Crystal record: Fe3Ir4In (Pmmm)

This crystal was modelled from Fe3Rh4In (Pmmm; itself made from FeRh by substitution) by replacing Rh by Ir.

Our DFT code relaxed the cell in PBEsol, with our DFT code's soft PAW datasets, plane waves to 420 eV, Gaussian smearing of 0.1 eV. That geometry also served for r2SCAN (our DFT code) and LDA (VASP).

Computing times, on virtual CPUs of a shared Intel Xeon (Granite Rapids) server
Method | k-points | One run
PBEsol (our DFT code) | 12×9×4 | 2.6 min on 4 CPUs
LDA (VASP) | 12×9×4 | not given
r2SCAN (our DFT code) | 12×9×4 | 2.9 min on 2 CPUs
One run is the wall time to compute the 8-atom cell from scratch, at fixed geometry with those k-points, plus any analysis of its bands, orbitals and charges, which differs between methods.

The density of states is a broadened average over interpolated bands, and can be 20% or more from the value at the Fermi level itself. Bulk Fe3Ir4In was computed with parallel spins. At its relaxed geometry under PBEsol, one antiparallel start ends within 15 meV per magnetic atom, so the true order is left open.

Formation energy (eV/atom): PBEsol gives 0.135
Spin moment per atom (μB): PBEsol gives 1.53, r2SCAN gives 1.65, LDA gives 1.42
Volume per atom (Å³): PBEsol gives 14.06
Density of states at E_F (states/eV per atom): PBEsol gives 1.07, r2SCAN gives 0.66, LDA gives 1.41

It has no band gap in PBEsol, and the states at the Fermi level are mainly Fe d and Ir d. The machine-learned potential MACE-MPA-0 has no result, as it relaxes the crystal to another structure.

In PBEsol it is unstable against its elements.

The crystal is orthorhombic (Pmmm). Its primitive cell in extended XYZ format, in Å:
8
Lattice="3.0485 0 0 0 4.2989 0 0 0 8.5843" pbc="T T T"
Fe 0 0 6.392
Fe 0 0 2.192
Fe 0 2.149 4.292
Ir 1.524 0 0
Ir 1.524 2.149 2.287
Ir 1.524 0 4.292
Ir 1.524 2.149 6.297
In 0 2.149 0